Computed properties of SbAl3BAs5 (R3m)

SbAl3BAs5 was modelled from InAl3BAs5 (R3m; itself made from AlAs by substitution) by replacing In by Sb.

We optimised the atoms and lattice with plane-wave r2SCAN in our DFT code, keeping the symmetry. For comparison we relaxed it with PBEsol (our DFT code) and the machine-learned potential PET-OMat-S.

Computing times, on virtual CPUs of a shared Intel Xeon server
Method | k-points | One run
r2SCAN (our DFT code) | 9×9×9 | 4.5 min on 2 CPUs
r2SCAN (VASP) | 9×9×9 | not given
PBEsol (our DFT code) | 9×9×9 | 2.5 min on 2 CPUs
SCAN (VASP) | 9×9×9 | not given
MGGAC (VASP) | 9×9×9 | not given
HSE06 (our DFT code) | 5×5×5 | 3.4 min on 4 CPUs
PET-OMat-S | n/a | 1 s on 1 CPU
One run is the wall time to compute the 10-atom cell from scratch, at fixed geometry with those k-points, plus any analysis of its bands, orbitals and charges, which differs between methods.

A machine-learned potential finds that this structure, once disturbed, distorts and gains at least 50 meV per atom. The density of states is a broadened average over interpolated bands, and can be 20% or more from the value at the Fermi level itself.

Formation energy (eV/atom): r2SCAN gives −0.131, PBEsol gives −0.008, PET-OMat-S gives −0.054
Volume per atom (Å³): r2SCAN gives 22.80, PBEsol gives 22.47, PET-OMat-S gives 23.32
Density of states at E_F (states/eV per atom): r2SCAN gives 0.31, PBEsol gives 0.32

It has no band gap in r2SCAN.

At 0 K, PET-OMat-S finds it unstable against strain.

{"space_group": "R3m (No. 160, hexagonal axes)", "abc_angstrom": [3.884, 3.884, 52.366], "angles": [90, 90, 120], "sites": [["B", "3a", 0, 0, 0.7953], ["Al", "3a", 0, 0, 0.0084], ["Al", "3a", 0, 0, 0.4054], ["Al", "3a", 0, 0, 0.1887], ["As", "3a", 0, 0, 0.3581], ["As", "3a", 0, 0, 0.7554], ["As", "3a", 0, 0, 0.141], ["As", "3a", 0, 0, 0.5384], ["As", "3a", 0, 0, 0.9608], ["Sb", "3a", 0, 0, 0.5985]]}